Relaxed structures: Ga4Al3As7

One point defect at a time was put into Ga4Al3As7: Al vacancy (site 2 of 2); Ga vacancy (site 1 of 2); As vacancy (site 4 of 4). The perfect cell has 56 atoms. Its lattice was held, and the atoms relaxed.

Ga4Al3As7 (C2), relaxed in r2SCAN:
{"group": "C2", "cell": {"a": 12.687, "b": 5.67, "c": 8.969, "beta": 98.12}, "sites": [["Al", "2a", 0, 0.7153, 0], ["Al", "4c", 0.1429, 0.7141, 0.4286], ["As", "2b", 0, 0.4644, 0.5], ["As", "4c", 0.0714, 0.9642, 0.2145], ["As", "4c", 0.1427, 0.4645, 0.9285], ["As", "4c", 0.2143, 0.964, 0.6429], ["Ga", "4c", 0.0716, 0.2141, 0.7144], ["Ga", "4c", 0.2143, 0.2142, 0.1425]]}

A neutral Al vacancy (site 2 of 2) in Ga4Al3As7 (C2), 56-atom cell, relaxed in r2SCAN:
{"group": "C2", "cell": {"a": 17.938, "b": 11.341, "c": 12.687, "beta": 98.12}, "sites": [["Al", "2a", 0, 0.1428, 0], ["Al", "2a", 0, 0.6421, 0], ["Al", "2b", 0, 0.8921, 0.5], ["Al", "4c", 0.2113, 0.3909, 0.6399], ["Al", "4c", 0.214, 0.6429, 0.1436], ["Al", "4c", 0.2145, 0.1428, 0.1434], ["Al", "4c", 0.2146, 0.8927, 0.6428], ["As", "4c", 0.0323, 0.5083, 0.3687], ["As", "4c", 0.0351, 0.7669, 0.8559], ["As", "4c", 0.0357, 0.2676, 0.8564], ["As", "4c", 0.0357, 0.0192, 0.3578], ["As", "4c", 0.0984, 0.2784, 0.5657], ["As", "4c", 0.1069, 0.5175, 0.0729], ["As", "4c", 0.107, 0.0175, 0.0715], ["As", "4c", 0.1072, 0.7674, 0.5721], ["As", "4c", 0.1778, 0.2679, 0.2861], ["As", "4c", 0.1781, 0.0189, 0.7849], ["As", "4c", 0.1785, 0.5176, 0.785], ["As", "4c", 0.1786, 0.7661, 0.2881], ["As", "4c", 0.2498, 0.7679, 0.9998], ["As", "4c", 0.2499, 0.019, 0.5005], ["Ga", "4c", 0.0687, 0.6388, 0.7112], ["Ga", "4c", 0.0697, 0.3949, 0.2194], ["Ga", "4c", 0.0719, 0.1471, 0.7102], ["Ga", "4c", 0.0721, 0.8931, 0.2158], ["Ga", "4c", 0.1401, 0.6388, 0.4294], ["Ga", "4c", 0.141, 0.1477, 0.432], ["Ga", "4c", 0.1422, 0.8927, 0.9273], ["Ga", "4c", 0.1425, 0.3929, 0.9285]]}

A neutral Al vacancy (site 2 of 2) in Ga4Al3As7 (C2), 56-atom cell, relaxed in PBEsol:
{"group": "C2", "cell": {"a": 17.911, "b": 11.328, "c": 12.672, "beta": 98.1}, "sites": [["Al", "2a", 0, 0.8921, 0], ["Al", "2b", 0, 0.1428, 0.5], ["Al", "2b", 0, 0.6424, 0.5], ["Al", "4c", 0.2105, 0.39, 0.1388], ["Al", "4c", 0.214, 0.6434, 0.6437], ["Al", "4c", 0.2146, 0.1424, 0.6436], ["Al", "4c", 0.2146, 0.8926, 0.1427], ["As", "4c", 0.0312, 0.503, 0.8745], ["As", "4c", 0.0347, 0.7662, 0.3545], ["As", "4c", 0.0356, 0.268, 0.3559], ["As", "4c", 0.0358, 0.0201, 0.858], ["As", "4c", 0.0941, 0.2833, 0.0624], ["As", "4c", 0.1068, 0.5173, 0.5738], ["As", "4c", 0.107, 0.0167, 0.5712], ["As", "4c", 0.1071, 0.7666, 0.0721], ["As", "4c", 0.1774, 0.268, 0.7862], ["As", "4c", 0.1776, 0.0199, 0.2841], ["As", "4c", 0.1781, 0.5171, 0.2847], ["As", "4c", 0.1787, 0.7658, 0.7892], ["As", "4c", 0.2496, 0.7684, 0.4993], ["As", "4c", 0.2498, 0.0198, 0.0005], ["Ga", "4c", 0.0677, 0.6368, 0.2099], ["Ga", "4c", 0.0693, 0.396, 0.7209], ["Ga", "4c", 0.072, 0.1489, 0.2087], ["Ga", "4c", 0.0724, 0.8931, 0.7163], ["Ga", "4c", 0.1391, 0.6373, 0.929], ["Ga", "4c", 0.1406, 0.149, 0.9331], ["Ga", "4c", 0.1418, 0.8926, 0.426], ["Ga", "4c", 0.1424, 0.393, 0.429]]}

A neutral Ga vacancy (site 1 of 2) in Ga4Al3As7 (C2), 56-atom cell, relaxed in r2SCAN:
55
Lattice="1.268 5.6703 -8.8788 1.268 -5.6703 -8.8788 -12.6869 0 -0.001" pbc="T T T"
As -5.709 -0.199 -17.128
As -9.527 -0.218 -15.865
Ga -5.071 -1.618 -15.218
Ga 1.266 1.214 -15.218
As -0.63 -0.212 -14.594
Al -8.892 -1.622 -13.948
Al -2.506 1.244 -13.903
As -4.429 -0.196 -13.322
As 1.9 2.631 -13.309
Al -6.34 1.215 -12.68
Al -0.024 -1.573 -12.637
As -1.914 -3.035 -12.047
As -8.257 -0.201 -12.048
As -1.858 2.513 -11.902
Ga -3.776 -1.573 -11.372
Ga -10.209 1.184 -11.396
Ga -3.751 4.003 -11.434
As -5.698 -3.026 -10.775
As -5.699 2.636 -10.783
As 0.5 -0.098 -10.731
Ga -1.272 -4.454 -10.144
Ga -7.614 -1.619 -10.146
Ga -7.613 4.045 -10.146
As -3.032 -0.103 -9.567
As -9.532 -3.024 -9.519
As -9.525 2.632 -9.52
Al -5.059 -4.452 -8.871
Al 1.236 -1.566 -8.917
Al -5.012 1.206 -8.902
Al 1.217 4.005 -8.873
As -0.686 2.507 -8.38
As -6.959 -0.197 -8.253
As -0.626 -3.032 -8.245
Ga -2.521 -1.574 -7.659
Ga -8.893 -4.455 -7.622
Ga -8.88 1.216 -7.622
Ga -2.49 4.003 -7.646
As -4.416 -3.014 -6.978
As -10.794 -0.193 -6.971
As -4.433 2.635 -6.983
Ga -6.336 -1.62 -6.353
Ga -0.032 1.244 -6.384
As -8.248 -3.04 -5.712
As -1.908 -0.219 -5.703
As -8.245 2.63 -5.709
Al -10.154 -1.619 -5.078
Al -3.805 1.214 -5.076
As -5.705 -0.212 -4.437
As 0.604 2.658 -4.428
Al -1.314 -1.677 -3.775
Al -7.605 1.216 -3.799
As -9.521 -0.199 -3.166
Ga -11.437 1.213 -2.541
As -0.645 -0.22 -1.902
As -4.436 -0.219 -0.642

A neutral Ga vacancy (site 1 of 2) in Ga4Al3As7 (C2), 56-atom cell, relaxed in PBEsol:
55
Lattice="1.2648 5.6643 -8.8659 1.2647 -5.6641 -8.8658 -12.6722 -0.0001 -0.0035" pbc="T T T"
As -5.71 -0.196 -17.104
As -9.528 -0.223 -15.85
Ga -5.066 -1.612 -15.196
Ga 1.26 1.215 -15.194
As -0.628 -0.219 -14.575
Al -8.886 -1.625 -13.929
Al -2.493 1.254 -13.868
As -4.419 -0.192 -13.301
As 1.891 2.624 -13.285
Al -6.341 1.212 -12.663
Al -0.022 -1.553 -12.595
As -1.915 -3.025 -12.025
As -8.263 -0.202 -12.027
As -1.834 2.447 -11.802
Ga -10.221 1.169 -11.372
Ga -3.731 3.979 -11.422
Ga -3.756 -1.545 -11.338
As -5.676 -3.008 -10.754
As -5.691 2.633 -10.767
As 0.407 -0.023 -10.688
Ga -1.273 -4.448 -10.128
Ga -7.606 -1.621 -10.133
Ga -7.607 4.039 -10.132
As -2.94 -0.036 -9.578
As -9.535 -3.014 -9.518
As -9.52 2.625 -9.511
Al -5.049 -4.448 -8.854
Al 1.218 -1.542 -8.926
Al -4.984 1.191 -8.897
Al 1.191 3.98 -8.858
As -0.72 2.442 -8.44
As -0.629 -3.024 -8.234
As -6.943 -0.198 -8.245
Ga -2.521 -1.554 -7.668
Ga -8.898 -4.449 -7.622
Ga -8.865 1.212 -7.614
Ga -2.474 3.985 -7.642
As -4.398 -3.005 -6.963
As -10.786 -0.187 -6.968
As -4.427 2.635 -6.978
Ga -0.042 1.25 -6.391
Ga -6.328 -1.623 -6.347
As -8.242 -3.04 -5.713
As -1.905 -0.226 -5.696
As -8.231 2.625 -5.702
Al -10.146 -1.615 -5.074
Al -3.799 1.214 -5.07
As -5.691 -0.225 -4.427
As 0.59 2.654 -4.429
Al -1.333 -1.693 -3.763
Al -7.583 1.217 -3.787
As -9.508 -0.195 -3.16
Ga -11.43 1.21 -2.548
As -0.65 -0.225 -1.901
As -4.425 -0.229 -0.643

A neutral As vacancy (site 4 of 4) in Ga4Al3As7 (C2), 56-atom cell, relaxed in r2SCAN:
55
Lattice="1.268 5.6703 -8.8788 1.268 -5.6703 -8.8788 -12.6869 0 -0.001" pbc="T T T"
As -5.781 -0.196 -17.166
As -9.507 -0.201 -15.881
Ga 1.294 1.261 -15.273
Ga -5.1 -1.594 -15.238
As -0.585 -0.165 -14.566
Al -8.836 -1.628 -13.978
Al -2.516 1.212 -13.901
As -4.442 -0.203 -13.315
As 1.887 2.607 -13.324
Al -6.341 1.231 -12.696
Al 0.155 -1.45 -12.597
As -8.22 -0.225 -12.076
As -1.81 -2.923 -12.031
As -1.801 2.487 -11.922
Ga -10.317 0.965 -11.505
Ga -3.808 -1.619 -11.397
Ga -3.731 3.982 -11.372
As -5.712 -3.058 -10.779
As -5.708 2.633 -10.783
Ga -1.263 -4.431 -10.158
Ga -7.622 -1.626 -10.155
Ga -7.671 4.001 -10.189
Ga -1.035 0.91 -10.015
As -9.598 2.521 -9.609
As -9.644 -2.891 -9.535
As -3.189 -0.218 -9.486
Al 1.053 -1.342 -9.058
Al -5.094 -4.478 -8.876
Al -5.075 1.234 -8.87
Al -11.412 4.029 -8.895
As -0.647 -2.973 -8.292
As -6.975 -0.203 -8.249
As -0.618 2.608 -8.228
Ga -8.936 -4.378 -7.649
Ga -2.588 -1.639 -7.593
Ga -8.898 1.212 -7.648
Ga -2.514 4.038 -7.599
As -10.837 -0.174 -7.017
As -4.444 2.657 -6.967
As -4.462 -3.077 -6.942
Ga -6.327 -1.599 -6.33
Ga -0.023 1.246 -6.296
As -8.25 -3.01 -5.715
As -1.915 -0.213 -5.682
As -8.227 2.597 -5.73
Al -10.179 -1.626 -5.1
Al -3.764 1.27 -5.046
As -5.641 -0.212 -4.396
As -12.025 2.675 -4.404
Al -1.284 -1.656 -3.784
Al -7.591 1.183 -3.803
As -9.54 -0.196 -3.193
Ga -11.422 1.243 -2.509
As -0.635 -0.202 -1.904
As -4.422 -0.197 -0.619

A neutral As vacancy (site 4 of 4) in Ga4Al3As7 (C2), 56-atom cell, relaxed in PBEsol:
55
Lattice="1.2648 5.6643 -8.8659 1.2647 -5.6641 -8.8658 -12.6722 -0.0001 -0.0035" pbc="T T T"
As -5.797 -0.203 -17.152
As -9.499 -0.201 -15.86
Ga 1.289 1.264 -15.258
Ga -5.104 -1.587 -15.221
As -0.575 -0.169 -14.537
Al -8.826 -1.634 -13.958
Al -2.512 1.206 -13.88
As -4.444 -0.207 -13.295
As 1.879 2.589 -13.297
Al -6.343 1.231 -12.678
Al 0.208 -1.361 -12.504
As -8.225 -0.226 -12.054
As -1.774 -2.885 -12.014
As -1.793 2.469 -11.89
Ga -10.365 0.903 -11.5
Ga -3.797 -1.624 -11.385
Ga -3.72 3.973 -11.348
As -5.704 -3.056 -10.767
As -5.704 2.635 -10.768
Ga -1.262 -4.415 -10.151
Ga -7.683 3.981 -10.186
Ga -7.617 -1.631 -10.142
Ga -1.016 0.89 -10
As -9.608 2.484 -9.623
As -9.65 -2.872 -9.521
As -3.179 -0.218 -9.477
Al 1.028 -1.3 -9.082
Al -5.095 -4.485 -8.866
Al -5.068 1.235 -8.857
Al -11.396 4.019 -8.889
As -0.641 -2.96 -8.287
As -6.968 -0.206 -8.241
As -0.617 2.596 -8.219
Ga -8.935 -4.365 -7.644
Ga -2.587 -1.642 -7.586
Ga -8.896 1.205 -7.646
Ga -2.507 4.032 -7.582
As -10.835 -0.176 -7.014
As -4.442 2.663 -6.956
As -4.46 -3.078 -6.933
Ga -6.313 -1.59 -6.32
Ga -0.026 1.249 -6.277
As -8.236 -3.003 -5.712
As -1.915 -0.215 -5.678
As -8.214 2.584 -5.731
Al -10.174 -1.631 -5.096
Al -3.746 1.288 -5.029
As -5.617 -0.213 -4.384
As -12.024 2.684 -4.39
Al -1.285 -1.657 -3.778
Al -7.578 1.172 -3.8
As -9.538 -0.196 -3.192
Ga -11.411 1.251 -2.506
As -0.634 -0.198 -1.903
As -4.407 -0.196 -0.615
